Magnetic moments of CdFeCoF6 (C2/c)

The starting structure is that of LiCdCoF6 (P-31c), with Li replaced by Fe.

VASP relaxed the atoms and the lattice in PBE+U, with PBE PAW potentials (F, Fe_pv, Co, Cd), a 520 eV cutoff, Gaussian smearing of 0.05 eV, U = 5.3 eV on Fe d, U = 3.32 eV on Co d and 5×5×3 k-points along the computed cell's own vectors. r2SCAN was run once at that geometry, with no U, from the same starting spins. The spins are collinear and spin–orbit coupling is left out, so no moment has an orbital part. An atom's moment is the part within a sphere round it, so the atoms' moments needn't add up to the cell's. In a test, such moments on V to Ni lay typically 0.2 to 0.4 μB from measured ordered moments. In a test, a search of spin orders like the one below ended with antiparallel spins for three in four known antiferromagnets, and with parallel ones for seven in eight ferromagnets.

Computing times, on virtual CPUs of a shared server
Method | k-points | Work | Runs | Total CPU time
PBE+U (VASP) | 5×5×3 | 1 cell of 18 atoms, relaxed | 23 | 42 h
r2SCAN (VASP) | 5×5×3 | 1 cell of 18 atoms, fixed geometry | 1 | 21 h
A total includes any relaxation, mostly from another method's geometry, and further runs for band edges, spin states, other properties or references, whose cells and meshes can differ.

The PBE+U formation energy is against the pure elements, each relaxed by the same method but with no U on Fe or Co. It includes the fitted corrections of Wang et al. (2021) that the Materials Project uses: −0.462 eV for each F, −2.256 eV for each Fe and −1.638 eV for each Co. In a test on known compounds, such values lay typically 0.05 eV per atom from measured enthalpies, and over 0.18 in one case of ten. It doesn't show whether the crystal is stable against other compounds.

The crystal is monoclinic, C2/c (No. 15), with a = 5.377 Å, b = 9.473 Å, c = 9.605 Å, β = 90.3°. These and the sites are of the conventional cell, and the computed one has 18 atoms.

Element | Site | Position | Spin moment in PBE+U (μB) | Spin moment in r2SCAN (μB)
F | 8f | 0.1539, 0.0037, 0.1354 | 0.04 | 0.06
F | 8f | 0.3214, 0.1702, 0.3652 | 0.04 | 0.06
F | 8f | 0.1743, 0.3243, 0.1381 | 0.05 | 0.07
Fe | 4e | 0, 0.1662, 3/4 | 3.78 | 3.72
Co | 4e | 0, 0.1646, 1/4 | 2.79 | 2.75
Cd | 4b | 0, 1/2, 0 | 0.01 | 0.01

Net spin moment of the 18-atom cell: PBE+U gives 14.00 μB, r2SCAN gives 14.00 μB
Formation energy: PBE+U gives −2.468 eV/atom
Volume: PBE+U gives 13.59 Å³ per atom

In PBE+U the state given has parallel spins, and a gap at the computed k-points. Its spins started with sizes of 5 μB on Fe and 4 μB on Co. The crystal was first relaxed from a start with parallel spins, and two other patterns of signs were then tried at that geometry. The first state was taken further. The nearest other had antiparallel spins that cancel, and lay 436 meV per atom of Co or Fe above it. An order that wasn't tried may lie lower. While the symmetry was kept, the lowest of these states had partly filled d levels and no gap. So it was relaxed again with no symmetry, which lets the d orbitals fill otherwise. That lowered it by 124 meV per atom, and gave the structure and values here. The orders weren't compared again. Any distortions of under 0.02 Å were then averaged out. The crystal started in the space group P-31c and ended in C2/c. That change may belong to this one state at 0 K, and need not be seen in a sample.